Relaxed structures from a DFT study of B on O's site in BeO (P63mc)

They can include metastable forms and reference structures, such as a clean host or a free molecule. Learned potentials proposed many of the starting structures, and made any amorphous part.

A periodic cell (BBe52O51, charge +2, net moment 1 μB), relaxed in r2SCAN with forces of up to 0.13 eV/Å left:
104
Lattice="6.7271 6.991 0 -2.6908 9.3213 0 4.0363 2.3303 8.741" pbc="T T T"
B 6.723 7.248 1.421
O 5.517 6.326 1.613
O -1.494 8.655 1.612
O 1.336 3.882 1.657
O 4.041 3.915 1.657
O -0.015 6.236 1.655
O 2.696 6.226 1.654
O 1.318 8.555 1.653
O 4.032 8.558 1.662
O -0.011 10.894 1.658
O 2.687 10.879 1.653
O 5.385 10.864 1.656
O 4.027 13.201 1.652
Be 2.698 3.122 2.194
Be 3.933 5.399 2.226
Be 1.345 5.463 2.189
Be 0.083 7.727 2.225
Be 2.667 7.782 2.192
Be 1.363 10.109 2.192
Be 4.017 10.116 2.199
Be 2.677 12.414 2.19
Be 5.371 12.438 2.189
Be 6.723 10.349 2.275
Be 4.025 14.627 2.284
Be 5.206 7.82 2.366
Be -1.186 10.157 2.363
O 2.69 3.114 3.833
O 1.341 5.445 3.826
O 4.04 5.449 3.821
O -0.02 7.776 3.821
O 2.678 7.773 3.833
O 1.34 10.103 3.833
O 4.03 10.094 3.839
O 6.719 10.085 3.819
O 2.689 12.436 3.83
O 5.381 12.423 3.826
O 4.027 14.756 3.849
O 5.349 7.779 3.903
O 8.088 7.779 3.897
Be 1.35 3.897 4.377
Be 4.038 3.885 4.37
Be 2.68 6.226 4.387
Be 5.367 6.209 4.418
Be 6.718 8.549 4.414
Be 1.339 8.55 4.378
Be 3.992 8.561 4.427
Be 0.027 10.892 4.408
Be 2.688 10.877 4.363
Be 5.356 10.879 4.39
Be 4.04 13.187 4.389
Be 6.718 13.2 4.384
Be 5.379 15.528 4.414
O 4.032 3.886 6.003
O 2.69 6.206 6.026
O 5.373 6.204 6.04
O 1.336 8.536 6.012
O 4.021 8.544 6.046
O 6.714 8.546 6.039
O 9.417 8.543 6.021
O 2.689 10.865 6
O 5.374 10.872 6.02
O 8.051 10.883 5.996
O 4.047 13.21 6.006
O 6.722 13.209 6.019
O 5.375 15.533 6.032
Be 2.664 3.116 6.492
Be 8.061 7.765 6.548
Be 1.345 10.084 6.519
Be 4.035 10.095 6.548
Be 2.708 12.427 6.485
Be 4.028 5.428 6.559
Be 2.678 7.758 6.562
Be 5.367 7.762 6.573
Be 6.717 10.104 6.559
Be 5.383 12.428 6.554
Be 8.062 12.43 6.552
Be 4.035 14.753 6.565
Be 6.723 14.755 6.561
O 9.356 10.096 8.116
O 2.743 12.421 8.111
O 4.032 5.379 8.241
O 6.729 5.435 8.216
O 2.685 7.748 8.214
O 5.369 7.756 8.224
O 8.063 7.766 8.209
O 4.03 10.092 8.209
O 6.71 10.099 8.212
O 5.384 12.43 8.208
O 8.065 12.424 8.207
O 6.724 14.759 8.212
O 8.069 17.081 8.172
Be 4.033 3.783 8.562
Be 9.4 8.55 8.588
Be 2.696 10.877 8.588
Be 5.376 6.194 8.728
Be 4.023 8.537 8.728
Be 6.713 8.547 8.727
Be 5.373 10.881 8.727
Be 8.051 10.88 8.715
Be 4.046 13.208 8.712
Be 6.726 13.205 8.733
Be 9.412 13.18 8.728
Be 5.382 15.534 8.73
Be 8.069 15.523 8.717

A periodic cell (BBe52O51, charge -3), relaxed in r2SCAN with forces of up to 0.19 eV/Å left:
104
Lattice="6.7271 6.991 0 -2.6908 9.3213 0 4.0363 2.3303 8.741" pbc="T T T"
Be 1.33 3.857 0.022
Be 0.004 6.2 0.018
Be 5.363 6.225 0.029
Be 1.355 8.534 0.02
Be 4.045 8.529 0.019
Be -1.321 8.561 0.025
Be -0.002 10.858 0.014
Be 2.707 10.868 0.024
Be 5.405 10.856 0.03
Be 1.345 13.194 0.023
Be 0.001 1.507 0.065
Be 4.043 13.211 0.069
O 5.226 6.165 1.633
O -1.195 8.489 1.627
O 0.154 10.869 1.648
O 4.034 13.091 1.62
O 1.384 3.918 1.652
O 4.024 3.855 1.665
O 0.017 6.189 1.666
O 2.663 6.206 1.673
O 1.344 8.523 1.675
O 3.906 8.553 1.656
O 2.723 10.857 1.662
O 5.383 10.911 1.651
B 6.739 8.355 1.794
Be 2.673 3.072 2.188
Be 1.343 5.416 2.192
Be 4.011 5.389 2.2
Be 0.01 7.719 2.208
Be 2.653 7.751 2.201
Be 5.203 7.788 2.211
Be -1.148 10.11 2.212
Be 1.417 10.083 2.199
Be 4.086 10.089 2.184
Be 6.733 10.056 2.171
Be 2.728 12.446 2.17
Be 5.348 12.448 2.174
Be 4.036 15.704 2.176
Be 6.734 8.509 3.558
O 2.701 12.443 3.841
O 5.378 12.459 3.848
O 4.038 14.879 3.844
O 2.7 3.094 3.855
O 1.352 5.438 3.855
O 4.013 5.412 3.861
O 0.021 7.744 3.869
O 5.235 7.727 3.926
O 8.232 7.72 3.929
O 2.661 7.762 3.865
O 1.397 10.093 3.857
O 4.049 10.104 3.852
O 6.729 10.186 3.889
Be 4.045 13.292 4.294
Be 1.333 3.865 4.387
Be 4.037 3.877 4.373
Be 2.687 6.209 4.385
Be 5.368 6.235 4.404
Be 1.343 8.544 4.396
Be 4.02 8.551 4.419
Be 0.035 10.869 4.419
Be 2.721 10.886 4.372
Be 5.4 10.878 4.383
Be 6.73 13.196 4.38
Be 5.397 15.554 4.411
O 4.041 3.878 6.016
O 2.687 6.217 6.031
O 1.343 8.545 6.049
O 2.704 10.871 6.017
O 5.374 10.886 6.041
O 8.079 10.881 6.032
O 4.051 13.225 5.992
O 6.738 13.2 6.036
O 5.379 6.2 6.051
O 9.447 8.542 6.052
O 4.017 8.554 6.059
O 5.393 15.52 6.062
O 6.73 8.539 6.176
Be 2.713 12.432 6.537
Be 2.686 3.099 6.562
Be 4.041 5.432 6.572
Be 2.694 7.768 6.588
Be 5.415 7.78 6.556
Be 8.045 7.782 6.561
Be 1.355 10.106 6.594
Be 4.045 10.098 6.574
Be 6.729 10.056 6.551
Be 5.382 12.43 6.558
Be 8.079 12.415 6.575
Be 4.037 14.76 6.568
Be 6.726 14.757 6.585
O 9.367 10.072 8.146
O 2.755 12.402 8.128
O 4.035 5.447 8.174
O 6.729 5.421 8.216
O 8.07 7.737 8.23
O 2.697 7.763 8.211
O 5.369 7.75 8.232
O 4.062 10.081 8.205
O 6.72 10.098 8.231
O 5.402 12.418 8.206
O 8.082 12.424 8.215
O 6.727 14.746 8.216
O 8.084 17.096 8.229
Be 6.722 8.529 8.739

A periodic cell (BBe112O111, charge -3), relaxed in r2SCAN:
224
Lattice="-1.3454 11.6517 -4.3705 -9.4179 6.991 4.3705 9.4179 -2.3303 8.741" pbc="T T T"
O -1.346 8.541 -2.722
O -2.779 10.768 -2.738
O 0.089 10.768 -2.738
O -4.175 13.185 -2.737
Be -1.345 10.192 -2.197
Be -2.761 12.39 -2.21
O 0 3.176 -0.637
O -1.35 5.467 -0.55
O -2.693 7.778 -0.54
O 0.002 7.781 -0.54
O -4.066 10.068 -0.527
O -1.346 10.11 -0.53
O 1.376 10.072 -0.526
O -5.424 12.419 -0.524
O -2.804 12.364 -0.479
O -6.721 14.755 -0.538
Be 0 1.555 0.034
Be -1.316 3.87 0.014
Be -2.687 6.224 -0.002
Be -0.001 6.224 -0.004
Be -4.042 8.544 0.001
Be 1.353 8.547 -0.001
Be -1.345 8.571 -0.014
Be -5.382 10.875 0.002
Be -2.699 10.892 0.012
Be 0.007 10.892 0.01
Be -6.731 13.204 0.002
Be -4.027 13.192 0.012
Be -8.063 15.539 -0.002
O -1.394 4.018 1.632
O 1.395 4.019 1.632
O -5.383 6.215 1.649
O -2.709 6.259 1.647
O -6.715 8.555 1.623
O -1.348 8.558 1.649
O 4.041 8.559 1.648
O -8.06 10.883 1.622
O -9.42 13.206 1.646
O -8.046 15.5 1.647
O -5.374 15.53 1.648
B 0 1.556 1.723
O -4.039 3.889 1.652
O 0 6.261 1.65
O 2.71 6.257 1.651
O -4.042 8.552 1.652
O 1.353 8.555 1.655
O -5.382 10.876 1.657
O -2.694 10.861 1.677
O 0 10.862 1.676
O 2.69 10.879 1.655
O -6.725 13.199 1.652
O -4.051 13.211 1.676
O -1.346 13.202 1.814
Be 1.417 0.738 2.16
Be -2.611 3.064 2.174
Be 2.61 3.063 2.175
Be 0.001 3.191 2.16
Be -4.028 5.433 2.178
Be 4.028 5.431 2.183
Be -1.359 5.484 2.187
Be 1.359 5.484 2.189
Be -5.384 7.77 2.187
Be -2.697 7.789 2.182
Be -0.001 7.79 2.181
Be 2.701 7.786 2.186
Be -6.73 10.098 2.19
Be -4.035 10.106 2.19
Be -1.348 10.111 2.189
Be 1.339 10.11 2.187
Be 4.04 10.11 2.187
Be -8.072 12.428 2.187
Be -5.375 12.427 2.192
Be -2.66 12.447 2.164
Be -0.032 12.449 2.163
Be -6.714 14.745 2.182
Be -9.42 14.772 2.178
Be -4.029 14.752 2.187
Be -8.041 17.057 2.187
Be 0.001 1.555 3.472
O -8.015 7.737 3.734
O 4.081 0.77 3.846
O -2.683 3.104 3.84
O 2.686 3.103 3.842
O 5.38 3.108 3.836
O -6.705 5.424 3.824
O -4.025 5.436 3.83
O 4.029 5.435 3.835
O -1.356 5.48 3.843
O 1.355 5.479 3.845
O -5.36 7.76 3.822
O -2.688 7.78 3.835
O -0.002 7.785 3.837
O 2.688 7.778 3.837
O 5.363 7.757 3.824
O -6.732 10.098 3.831
O -4.046 10.095 3.844
O 1.344 10.099 3.842
O 4.019 10.096 3.823
O -5.39 12.424 3.845
O -8.072 12.455 3.823
O -6.717 14.758 3.835
O -4.038 14.754 3.843
O 1.461 0.713 3.891
O 0.001 3.241 3.891
O -1.349 10.104 3.851
O -2.711 12.417 3.871
O 0.019 12.419 3.87
Be -1.347 13.205 4.342
Be 4.041 -0.775 4.371
Be 2.683 1.54 4.383
Be 5.389 1.553 4.375
Be -4.015 3.874 4.356
Be -1.329 3.882 4.379
Be 1.331 3.882 4.38
Be 4.017 3.874 4.36
Be -8.072 6.25 4.384
Be -5.375 6.213 4.367
Be -2.688 6.222 4.368
Be -0.001 6.219 4.366
Be 2.689 6.221 4.369
Be 5.374 6.218 4.368
Be -6.759 8.53 4.386
Be -4.041 8.545 4.372
Be -1.347 8.555 4.368
Be 1.344 8.552 4.368
Be 4.038 8.552 4.37
Be 6.731 8.581 4.384
Be -8.102 10.858 4.385
Be -5.4 10.866 4.387
Be -2.704 10.88 4.376
Be 0 10.884 4.374
Be 2.695 10.875 4.373
Be -6.73 13.206 4.372
Be -4.039 13.197 4.376
Be 1.349 13.197 4.377
Be -5.375 15.535 4.37
O 6.717 -0.762 5.994
O 2.707 1.56 6.047
O 5.387 1.557 6.026
O -1.357 3.892 6.042
O 1.359 3.891 6.042
O 4.033 3.875 6.021
O 6.725 3.887 6.018
O -5.344 6.194 6.021
O -2.68 6.219 6.022
O 0 6.215 6.023
O 2.685 6.211 6.022
O 5.355 6.179 6.018
O -6.587 8.524 6.004
O -3.992 8.544 6.021
O -1.335 8.544 6.02
O 1.335 8.542 6.019
O 3.999 8.527 6.021
O -5.38 10.878 6.027
O -2.692 10.875 6.032
O -0.014 10.872 6.03
O 2.646 10.871 6.022
O -4.04 13.207 6.028
O -1.347 13.204 6.024
O 1.347 13.204 6.028
O -2.692 15.527 6.001
Be 0.001 3.065 6.531
Be -4.021 5.428 6.55
Be 6.729 5.451 6.548
Be 4.033 0.782 6.561
Be 6.734 0.779 6.562
Be 2.685 3.099 6.559
Be 5.382 3.107 6.554
Be 8.072 3.109 6.555
Be -1.343 5.427 6.555
Be 1.344 5.425 6.555
Be 4.027 5.42 6.551
Be 5.351 7.737 6.559
Be -5.337 7.759 6.56
Be -2.677 7.769 6.554
Be 0.001 7.764 6.553
Be 2.68 7.761 6.555
Be -4.049 10.098 6.552
Be -1.353 10.1 6.556
Be 1.328 10.1 6.557
Be 3.993 10.09 6.562
Be -2.692 12.435 6.553
Be -0.004 12.435 6.554
Be 2.702 12.427 6.552
Be -4.033 14.764 6.558
Be -1.345 14.763 6.556
O 8.017 -1.583 8.106
O 4.047 0.776 8.213
O 6.733 0.78 8.202
O 0.002 3.124 8.229
O 2.698 3.1 8.214
O 5.384 3.11 8.205
O -4.025 5.431 8.201
O -1.346 5.441 8.203
O 1.347 5.44 8.203
O 4.033 5.425 8.202
O -2.68 7.771 8.2
O -0.002 7.773 8.198
O 2.682 7.764 8.201
O -1.35 10.107 8.203
O 1.331 10.102 8.204
O -2.694 12.43 8.208
O 0 12.431 8.207
O -1.344 14.763 8.202
Be -1.339 3.877 8.735
Be 1.344 3.876 8.735
Be 4.036 3.877 8.745
Be -2.69 6.217 8.733
Be 0.001 6.214 8.733
Be 2.693 6.213 8.733
Be 1.347 8.548 8.733
Be -1.348 8.552 8.734
Be -2.699 10.881 8.741
Be -0.005 10.883 8.743
Be 6.761 -0.787 8.757
Be 5.401 1.547 8.754
Be -1.347 13.227 8.75
O 1.347 3.872 10.371
O 0.001 6.217 10.356
O -1.355 8.554 10.364
Be 2.69 3.109 10.929
Be -1.353 5.435 10.902
Be 1.355 5.433 10.901
Be 0.002 7.779 10.901

A periodic cell (BBe112O111, charge -1, net moment 2 μB), relaxed in r2SCAN:
224
Lattice="-1.3454 11.6517 -4.3705 -9.4179 6.991 4.3705 9.4179 -2.3303 8.741" pbc="T T T"
O -1.347 8.543 -2.724
O -2.732 10.825 -2.728
O 0.04 10.824 -2.728
O -4.1 13.196 -2.728
Be -1.347 10.111 -2.19
Be -2.851 12.337 -2.135
O 0 3.155 -0.619
O -1.349 5.449 -0.545
O -2.692 7.772 -0.539
O 0 7.773 -0.538
O -4.051 10.081 -0.532
O -1.347 10.104 -0.535
O 1.357 10.083 -0.532
O -5.403 12.426 -0.531
O -2.776 12.379 -0.506
O -6.727 14.757 -0.538
Be 0.001 1.556 -0.093
Be -1.331 3.879 -0.014
Be -2.69 6.218 -0.007
Be -0.002 6.219 -0.007
Be -4.042 8.541 -0.001
Be 1.35 8.543 -0.001
Be -1.346 8.553 -0.006
Be -5.385 10.874 -0.001
Be -2.696 10.87 0.026
Be 0.002 10.871 0.024
Be -6.732 13.204 0
Be -4.043 13.204 0.025
Be -8.071 15.536 -0.005
O -4.038 3.887 1.649
O -1.37 3.946 1.641
O 1.367 3.946 1.642
O -5.382 6.214 1.645
O -2.703 6.235 1.645
O -0.001 6.233 1.649
O 2.7 6.235 1.648
O -4.039 8.547 1.648
O -1.347 8.55 1.648
O -6.717 8.55 1.625
O 4.037 8.552 1.646
O -8.065 10.883 1.625
O 2.689 10.877 1.65
O -9.421 13.207 1.643
O -6.729 13.203 1.65
O -8.063 15.517 1.647
O -5.381 15.532 1.646
B -0.002 1.553 1.673
O 1.348 8.548 1.651
O -5.383 10.876 1.65
O -2.695 10.863 1.665
O 0 10.865 1.663
O -4.048 13.207 1.664
O -1.347 13.202 1.772
Be 1.503 0.684 2.232
Be -2.681 3.102 2.181
Be 2.678 3.101 2.18
Be -0.002 3.291 2.231
Be -4.037 5.439 2.18
Be 4.035 5.439 2.182
Be -1.363 5.474 2.185
Be 1.36 5.474 2.185
Be -5.383 7.769 2.18
Be -2.695 7.78 2.181
Be -0.001 7.78 2.182
Be 2.696 7.78 2.183
Be -6.73 10.098 2.177
Be -4.037 10.102 2.189
Be -1.347 10.107 2.19
Be 1.342 10.105 2.187
Be 4.036 10.104 2.181
Be -8.074 12.43 2.18
Be -5.38 12.428 2.189
Be -2.658 12.447 2.173
Be -0.035 12.448 2.173
Be -9.42 14.76 2.181
Be -6.721 14.751 2.182
Be -4.033 14.754 2.187
Be -8.052 17.058 2.186
Be -0.003 1.553 3.619
O 4.056 0.775 3.839
O -2.688 3.105 3.836
O 2.685 3.104 3.835
O 5.38 3.109 3.834
O -6.721 5.431 3.829
O -4.035 5.438 3.832
O 4.033 5.435 3.833
O -1.353 5.458 3.837
O 1.353 5.457 3.837
O -8.035 7.746 3.752
O -5.374 7.764 3.827
O -2.692 7.775 3.832
O -0.001 7.775 3.833
O 2.692 7.773 3.834
O 5.374 7.763 3.828
O -6.732 10.097 3.83
O -4.043 10.097 3.84
O -1.349 10.099 3.841
O 1.345 10.097 3.837
O 4.029 10.099 3.829
O -8.073 12.44 3.828
O -5.388 12.426 3.839
O -6.723 14.757 3.833
O -4.041 14.756 3.836
O 1.428 0.729 3.862
O 0 3.203 3.86
O -2.707 12.42 3.859
O 0.013 12.421 3.859
Be -1.347 13.205 4.346
Be 4.039 -0.778 4.37
Be 2.695 1.552 4.395
Be 5.386 1.554 4.369
Be -4.032 3.881 4.364
Be -1.348 3.889 4.392
Be 1.347 3.889 4.394
Be 4.028 3.88 4.366
Be -8.073 6.231 4.357
Be -5.382 6.213 4.365
Be -2.692 6.221 4.367
Be 0 6.219 4.368
Be 2.692 6.219 4.368
Be 5.378 6.215 4.363
Be -6.742 8.536 4.357
Be -4.039 8.546 4.365
Be -1.346 8.55 4.366
Be 1.345 8.548 4.365
Be 4.037 8.548 4.364
Be 6.726 8.561 4.357
Be -8.088 10.87 4.358
Be -5.391 10.872 4.371
Be -2.696 10.88 4.371
Be -0.001 10.881 4.369
Be 2.69 10.875 4.367
Be -6.728 13.206 4.367
Be -4.036 13.2 4.37
Be 1.344 13.2 4.369
Be -5.378 15.535 4.367
O 6.716 -0.769 5.996
O 2.701 1.555 6.034
O 5.384 1.556 6.019
O -1.355 3.889 6.03
O 1.355 3.888 6.031
O 4.036 3.878 6.018
O 6.724 3.887 6.015
O -5.369 6.206 6.02
O -2.691 6.216 6.017
O 0 6.215 6.018
O 2.69 6.214 6.018
O 5.371 6.196 6.015
O -6.665 8.534 6.013
O -4.019 8.546 6.016
O -1.343 8.547 6.016
O 1.342 8.545 6.016
O 4.024 8.539 6.019
O -5.382 10.876 6.022
O -2.695 10.875 6.025
O -0.006 10.874 6.023
O 2.669 10.876 6.019
O -4.04 13.205 6.023
O -1.347 13.204 6.02
O 1.348 13.206 6.023
O -2.695 15.527 6.002
Be 6.73 0.777 6.547
Be 0 3.064 6.538
Be 8.07 3.11 6.549
Be 4.031 5.426 6.549
Be -2.683 7.769 6.548
Be -0.001 7.767 6.547
Be 2.685 7.765 6.549
Be -1.35 10.102 6.55
Be -2.69 12.433 6.549
Be -0.004 12.433 6.547
Be -1.346 14.76 6.541
Be 4.034 0.78 6.559
Be 2.687 3.1 6.559
Be 5.381 3.106 6.552
Be -4.03 5.431 6.551
Be -1.345 5.432 6.552
Be 1.344 5.43 6.552
Be 6.727 5.439 6.551
Be 5.36 7.737 6.556
Be -5.346 7.765 6.557
Be -4.038 10.099 6.553
Be 1.333 10.1 6.551
Be 3.998 10.097 6.557
Be 2.691 12.431 6.552
Be -4.036 14.76 6.551
O 8.035 -1.574 8.124
O 4.042 0.776 8.209
O 6.731 0.777 8.199
O -0.001 3.119 8.218
O 2.694 3.104 8.206
O 5.383 3.107 8.203
O -4.035 5.435 8.2
O -1.348 5.441 8.198
O 1.347 5.439 8.198
O 4.035 5.43 8.199
O -2.688 7.772 8.194
O 0 7.773 8.194
O 2.689 7.768 8.195
O -1.349 10.103 8.199
O 1.338 10.103 8.2
O -2.692 12.431 8.204
O -0.001 12.432 8.202
O -1.346 14.763 8.197
Be 6.742 -0.784 8.728
Be 5.388 1.55 8.739
Be -1.342 3.879 8.729
Be 1.34 3.878 8.729
Be 4.035 3.88 8.737
Be -2.693 6.218 8.727
Be 0 6.214 8.726
Be 2.692 6.215 8.727
Be -1.348 8.549 8.727
Be 1.348 8.548 8.727
Be -2.694 10.879 8.735
Be -0.004 10.88 8.735
Be -1.346 13.215 8.736
O 1.349 3.874 10.372
O 0 6.216 10.362
O -1.354 8.554 10.366
Be 2.69 3.107 10.922
Be -1.357 5.432 10.889
Be 1.356 5.431 10.888
Be -0.001 7.781 10.888

A periodic cell (BBe112O111, charge +1), relaxed in r2SCAN:
224
Lattice="-1.3454 11.6517 -4.3705 -9.4179 6.991 4.3705 9.4179 -2.3303 8.741" pbc="T T T"
O -1.34 8.534 -2.722
O -2.693 10.857 -2.736
O 0.006 10.854 -2.736
O -3.975 13.226 -2.743
Be -1.344 10.081 -2.195
Be -2.724 12.369 -2.186
O -2.676 12.444 -0.565
O -1.326 5.403 -0.511
O -2.682 7.768 -0.534
O 0 7.763 -0.529
O -4.03 10.105 -0.538
O -1.345 10.101 -0.545
O 1.339 10.105 -0.539
O -5.367 12.438 -0.542
O -6.72 14.754 -0.533
Be 0.004 1.231 -0.292
O 0 2.854 -0.024
Be -2.689 6.223 0.011
Be 0.002 6.217 0.026
Be -4.029 8.549 -0.002
Be -1.342 8.549 0.003
Be 1.342 8.55 0.003
Be -5.37 10.884 -0.001
Be -2.682 10.881 -0.005
Be -0.008 10.88 -0.004
Be -6.717 13.211 0.003
Be -4.031 13.222 0.002
Be -8.065 15.518 -0.001
Be -9.393 17.809 -0.025
Be -1.392 3.902 0.12
B 0.003 2.026 1.263
O -5.382 6.217 1.649
O -6.712 8.552 1.627
O -4.038 8.565 1.647
O 4.042 8.559 1.646
O -2.695 10.89 1.641
O -0.003 10.893 1.641
O 2.688 10.886 1.644
O -4.038 13.208 1.647
O -1.347 13.217 1.637
O -4.037 3.888 1.657
O -1.412 4.027 1.736
O 1.413 4.024 1.735
O -2.709 6.264 1.658
O 0.001 6.261 1.674
O 2.711 6.261 1.657
O -1.348 8.57 1.653
O 1.348 8.569 1.652
O -8.08 10.862 1.656
O -5.39 10.881 1.652
O -9.414 13.193 1.66
O -6.733 13.196 1.659
O -8.073 15.527 1.651
O -5.392 15.54 1.655
Be 1.378 0.715 2.181
Be -2.686 3.147 2.222
Be 2.687 3.145 2.222
Be 4.038 5.448 2.19
Be -4.036 5.45 2.189
Be -1.372 5.539 2.231
Be 1.373 5.537 2.231
Be -5.369 7.77 2.176
Be -2.699 7.804 2.19
Be 0 7.808 2.194
Be 2.699 7.8 2.188
Be -6.723 10.093 2.192
Be -4.038 10.113 2.184
Be -1.348 10.119 2.181
Be 1.342 10.117 2.182
Be 4.026 10.105 2.175
Be -8.077 12.426 2.205
Be -5.383 12.431 2.19
Be -2.689 12.44 2.18
Be -0.004 12.442 2.179
Be -9.415 14.752 2.191
Be -6.731 14.756 2.189
Be -4.048 14.762 2.189
Be -8.065 17.073 2.184
Be -0.002 3.372 2.371
O -8 7.671 3.717
O 1.328 0.792 3.804
O 4.023 0.789 3.827
O 5.382 3.112 3.841
O -6.711 5.406 3.824
O -4.034 5.446 3.839
O 4.033 5.438 3.84
O 5.37 7.741 3.824
O -5.377 7.771 3.83
O -2.697 7.793 3.844
O -0.001 7.798 3.848
O 2.695 7.789 3.841
O -6.751 10.092 3.848
O -4.044 10.108 3.835
O -1.348 10.113 3.833
O 1.348 10.114 3.835
O 4.036 10.104 3.83
O -5.391 12.426 3.842
O -2.694 12.434 3.83
O 0.003 12.433 3.829
O -6.736 14.757 3.838
O -4.05 14.755 3.831
O -2.689 3.123 3.857
O 2.69 3.121 3.857
O 0 3.201 3.943
O -1.352 5.49 3.874
O 1.352 5.488 3.874
O -8.089 12.392 3.859
Be -6.729 8.528 4.338
Be 6.708 8.489 4.346
Be -2.697 15.516 4.343
Be 4.027 -0.769 4.365
Be 0 1.6 4.351
Be 2.683 1.568 4.368
Be 5.371 1.564 4.372
Be -4.041 3.893 4.379
Be -1.366 3.935 4.421
Be 1.366 3.934 4.42
Be 4.041 3.89 4.381
Be -5.382 6.211 4.363
Be -2.703 6.244 4.385
Be 2.704 6.239 4.385
Be 5.38 6.2 4.37
Be 0 6.252 4.396
Be 4.041 8.547 4.363
Be -4.042 8.558 4.37
Be -1.349 8.565 4.373
Be 1.348 8.564 4.372
Be -5.381 10.877 4.378
Be -2.693 10.884 4.366
Be 0 10.883 4.365
Be 2.695 10.881 4.365
Be -6.726 13.212 4.38
Be -4.04 13.204 4.367
Be -1.344 13.201 4.361
Be -5.388 15.539 4.366
Be -8.023 10.89 4.49
O 6.715 -0.768 5.998
O 2.69 1.559 6.014
O 5.388 1.554 6.027
O -1.362 3.904 6.05
O 1.361 3.903 6.049
O 4.047 3.884 6.029
O 6.741 3.872 6.033
O -5.394 6.224 6.015
O -2.705 6.23 6.031
O 0 6.233 6.046
O 2.704 6.227 6.032
O 5.389 6.207 6.023
O -6.788 8.563 5.996
O -4.056 8.555 6.021
O -1.348 8.553 6.03
O 1.349 8.555 6.03
O 4.05 8.556 6.017
O -5.382 10.879 6.028
O -2.692 10.874 6.018
O 0.005 10.876 6.018
O 2.709 10.878 6.018
O -4.035 13.198 6.016
O -1.344 13.192 6.013
O 1.351 13.193 6.015
O -2.692 15.505 5.981
Be 0 3.117 6.549
Be -2.704 7.78 6.55
Be 2.701 7.779 6.548
Be -1.345 10.109 6.549
Be -4.042 14.746 6.541
Be -1.343 14.738 6.529
Be 4.034 0.782 6.553
Be 6.724 0.771 6.564
Be 2.701 3.11 6.559
Be 5.389 3.107 6.564
Be 8.084 3.105 6.576
Be -4.047 5.444 6.554
Be 4.045 5.436 6.557
Be 6.734 5.431 6.558
Be -1.358 5.453 6.559
Be 1.356 5.452 6.559
Be -5.391 7.773 6.55
Be 0 7.783 6.554
Be 5.378 7.753 6.554
Be -4.038 10.107 6.559
Be 1.352 10.109 6.55
Be 4.046 10.104 6.551
Be -2.691 12.423 6.552
Be 0.003 12.424 6.551
Be 2.696 12.429 6.556
O 8.006 -1.649 8.09
O 4.045 0.78 8.204
O 6.754 0.772 8.221
O 0.001 3.102 8.192
O 2.706 3.102 8.202
O 5.394 3.104 8.216
O -4.047 5.443 8.2
O -1.355 5.439 8.206
O 1.355 5.439 8.206
O 4.046 5.439 8.204
O -2.701 7.78 8.201
O 0.001 7.771 8.239
O 2.701 7.779 8.2
O -1.344 10.101 8.206
O 1.355 10.102 8.207
O -2.69 12.421 8.206
O 0.003 12.418 8.206
O -1.342 14.739 8.188
Be 6.732 -0.791 8.709
Be 2.696 1.551 8.736
Be 5.382 1.553 8.748
Be 1.353 3.864 8.713
Be 4.044 3.884 8.74
Be -2.709 6.223 8.725
Be 0 6.177 8.687
Be 2.71 6.221 8.724
Be -1.375 8.564 8.705
Be 1.378 8.564 8.705
Be -2.69 10.876 8.747
Be 0.004 10.875 8.744
Be -1.343 13.188 8.736
O 1.352 3.852 10.352
O 0.001 6.189 10.378
O -1.336 8.531 10.399
Be 0.001 7.743 10.537
Be -1.396 5.392 10.844
Be 1.4 5.391 10.843
Be 2.701 3.088 10.911
